Relaxed structures: HfZr2SnO8

Shear strain was applied to HfZr2SnO8 between [001] and [100]. The strain is the decrease of the right angle between them, in hundredths of a radian. Indices refer to the conventional cell of the ordered crystal (Amm2). On the tetragonal axes of the simpler crystal in which Sn and Hf aren't told apart, [001] is of the type <001> and [100] is of the type <100>. Only the atoms relaxed in the strained cells.

HfZr2SnO8 (Amm2), +2.25% shear strain between [001] and [100], relaxed in PBEsol (VASP):
{"group": "Cm", "cell": {"a": 10.472, "b": 7.192, "c": 3.558, "beta": 91.29}, "sites": [["Hf", "2a", 0.4975, 0, 0.0216], ["O", "2a", 0.153, 0.5, 0.4774], ["O", "2a", 0.1546, 0, 0.4795], ["O", "2a", 0.4028, 0.5, 0.51], ["O", "2a", 0.4037, 0, 0.5102], ["O", "4b", 0.0955, 0.2502, 0.9843], ["O", "4b", 0.3472, 0.2446, 0.0074], ["Sn", "2a", 0.0034, 0, 0.016], ["Zr", "4b", 0.2498, 0.2496, 0.501]]}

HfZr2SnO8 (Amm2), +4.5% shear strain between [001] and [100], relaxed in PBEsol (VASP):
{"group": "Cm", "cell": {"a": 10.474, "b": 7.192, "c": 3.558, "beta": 92.58}, "sites": [["Hf", "2a", 0.497, 0, 0.0311], ["O", "2a", 0.1538, 0.5, 0.4727], ["O", "2a", 0.1551, 0, 0.4765], ["O", "2a", 0.4028, 0.5, 0.5112], ["O", "2a", 0.4036, 0, 0.5127], ["O", "4b", 0.0951, 0.2504, 0.9818], ["O", "4b", 0.3473, 0.2447, 0.0091], ["Sn", "2a", 0.003, 0, 0.0224], ["Zr", "4b", 0.2499, 0.2496, 0.4958]]}

HfZr2SnO8 (Amm2), +6.75% shear strain between [001] and [100], relaxed in PBEsol (VASP):
{"group": "Cm", "cell": {"a": 10.477, "b": 7.192, "c": 3.559, "beta": 93.87}, "sites": [["Hf", "2a", 0.4965, 0, 0.0378], ["O", "2a", 0.1546, 0.5, 0.4729], ["O", "2a", 0.1556, 0, 0.4783], ["O", "2a", 0.4028, 0.5, 0.5103], ["O", "2a", 0.4035, 0, 0.5131], ["O", "4b", 0.0945, 0.2505, 0.9833], ["O", "4b", 0.3475, 0.2447, 0.0088], ["Sn", "2a", 0.0026, 0, 0.0268], ["Zr", "4b", 0.2503, 0.2496, 0.4882]]}
